Relaxed structures: V7Cu

In V7Cu, every V atom was replaced by Ti, Nb or Mo. Each began in the structure of V7Cu, and the atoms and the lattice relaxed within its symmetry.

Ti7Cu (I4/mmm), relaxed in PBEsol (VASP):
{"group": "I4/mmm", "cell": {"a": 3.975, "c": 16.04}, "sites": [["Cu", "2b", 0, 0, 0.5], ["Ti", "2a", 0, 0, 0], ["Ti", "4e", 0, 0, 0.2487], ["Ti", "8g", 0, 0.5, 0.1227]]}

Nb7Cu (I4/mmm), relaxed in r2SCAN (VASP):
{"group": "I4/mmm", "cell": {"a": 4.594, "c": 13.147}, "sites": [["Cu", "2b", 0, 0, 0.5], ["Nb", "2a", 0, 0, 0], ["Nb", "4e", 0, 0, 0.246], ["Nb", "8g", 0, 0.5, 0.1237]]}

Nb7Cu (I4/mmm), relaxed in PBEsol (VASP):
{"group": "I4/mmm", "cell": {"a": 4.559, "c": 12.993}, "sites": [["Cu", "2b", 0, 0, 0.5], ["Nb", "2a", 0, 0, 0], ["Nb", "4e", 0, 0, 0.2466], ["Nb", "8g", 0, 0.5, 0.1238]]}

Mo7Cu (I4/mmm), relaxed in PBEsol (VASP):
{"group": "I4/mmm", "cell": {"a": 4.409, "c": 12.342}, "sites": [["Cu", "2b", 0, 0, 0.5], ["Mo", "2a", 0, 0, 0], ["Mo", "4e", 0, 0, 0.2526], ["Mo", "8g", 0, 0.5, 0.1269]]}

Mo7Cu (I4/mmm), held on the lattice of V7Cu, relaxed in r2SCAN (VASP):
{"group": "I4/mmm", "cell": {"a": 4.181, "c": 11.979}, "sites": [["Cu", "2b", 0, 0, 0.5], ["Mo", "2a", 0, 0, 0], ["Mo", "4e", 0, 0, 0.2514], ["Mo", "8g", 0, 0.5, 0.126]]}

Mo7Cu (I4/mmm), held on the lattice of V7Cu, relaxed in PBEsol (VASP):
{"group": "I4/mmm", "cell": {"a": 4.149, "c": 11.881}, "sites": [["Cu", "2b", 0, 0, 0.5], ["Mo", "2a", 0, 0, 0], ["Mo", "4e", 0, 0, 0.2511], ["Mo", "8g", 0, 0.5, 0.1259]]}
